Relaxed structures: RuRhAl2

In RuRhAl2, every Al atom was replaced by Ti, Co, Ga or Ag. Each began in the structure of RuRhAl2, and the atoms and the lattice relaxed within its symmetry.

RuRhTi2 (P4/mmm), relaxed in PBE (VASP):
{"group": "P4/mmm", "cell": {"a": 4.346, "c": 3.127}, "sites": [["Rh", "1d", 0.5, 0.5, 0.5], ["Ru", "1b", 0, 0, 0.5], ["Ti", "2f", 0, 0.5, 0]]}

RuRhCo2 (P4/mmm), spin-polarized, relaxed in PBE (VASP):
{"group": "P4/mmm", "cell": {"a": 3.706, "c": 3.579}, "sites": [["Co", "2f", 0, 0.5, 0], ["Rh", "1d", 0.5, 0.5, 0.5], ["Ru", "1b", 0, 0, 0.5]]}

RuRhGa2 (P4/mmm), relaxed in PBE (VASP):
{"group": "P4/mmm", "cell": {"a": 4.271, "c": 3.047}, "sites": [["Ga", "2f", 0, 0.5, 0], ["Rh", "1d", 0.5, 0.5, 0.5], ["Ru", "1b", 0, 0, 0.5]]}

RuRhAg2 (P4/mmm), unstable to distortion according to a learned potential, relaxed in PBE (VASP):
{"group": "P4/mmm", "cell": {"a": 4.856, "c": 2.705}, "sites": [["Ag", "2f", 0, 0.5, 0], ["Rh", "1d", 0.5, 0.5, 0.5], ["Ru", "1b", 0, 0, 0.5]]}

RuRhTi2 (P4/mmm), held on the lattice of RuRhAl2, relaxed in PBEsol (Quantum ESPRESSO):
{"group": "P4/mmm", "cell": {"a": 4.197, "c": 2.978}, "sites": [["Rh", "1d", 0.5, 0.5, 0.5], ["Ru", "1b", 0, 0, 0.5], ["Ti", "2f", 0, 0.5, 0]]}

RuRhTi2 (P4/mmm), held on the lattice of RuRhAl2, relaxed in PBE (VASP):
{"group": "P4/mmm", "cell": {"a": 4.237, "c": 3.009}, "sites": [["Rh", "1d", 0.5, 0.5, 0.5], ["Ru", "1b", 0, 0, 0.5], ["Ti", "2f", 0, 0.5, 0]]}
